Cd3Zn3S5Se (Pmm2)

The starting structure is that of CdS (Fm-3m), with 1/2 of the Cd replaced by Zn and 1/6 of the S replaced by Se in one ordered arrangement.

The geometry is from PBEsol (420 eV cutoff) under symmetry constraints. Single-point runs followed with r2SCAN. Values from the machine-learned potential PET-MAD-S 1.6 follow a separate relaxation.

Computing times, on virtual CPUs of a shared Intel Xeon (Granite Rapids) server
Method | k-points | One run
PBEsol | 8×6×3 | 3.8 min on 1 CPU
r2SCAN | 8×6×3 | 4.8 min on 2 CPUs
PET-MAD-S 1.6 | n/a | under 1 s on 1 CPU
One run is the wall time to compute the 12-atom cell from scratch, at fixed geometry with those k-points, plus any analysis of its bands, orbitals and charges, which differs between methods.

A machine-learned potential finds that this structure, once disturbed, distorts and gains at least 176 meV per atom. The density of states is a broadened average over interpolated bands, and can be 20% or more from the value at the Fermi level itself. The orbitals' densities at the program's own Fermi level add up to more than the PBEsol density of states. Two such values in three are over 10% too low, and some by half. The formation energy's elemental references include the S8 molecule. The k-mesh alone can make changes of about 3% in the density of states, so its trend here is hardly resolved.

Property | PBEsol | PET-MAD-S 1.6 | r2SCAN
Formation energy (eV/atom) | −0.512 | −0.681 | n/a
Volume per atom (Å³) | 18.22 | 18.69 | n/a
Density of states within 0.4 eV of E_F (states/eV per atom) | 0.12 | n/a | 0.05

It has no band gap in PBEsol.

At 0 K, PET-MAD-S 1.6 finds it unstable, with imaginary vibration at the zone centre (down to 119i cm⁻¹).

The crystal is orthorhombic (Pmm2). Its primitive cell in fractional coordinates:
a, b, c = 3.68, 5.313, 11.183 Å; α, β, γ = 90°, 90°, 90°
S 0 0.5 0.9987
S 0 0.5 0.3483
S 0.5 0 0.4892
S 0 0.5 0.6523
S 0.5 0 0.8436
Zn 0 0 0.9953
Zn 0 0 0.3445
Zn 0.5 0.5 0.4939
Se 0.5 0 0.1688
Cd 0.5 0.5 0.171
Cd 0 0 0.664
Cd 0.5 0.5 0.8303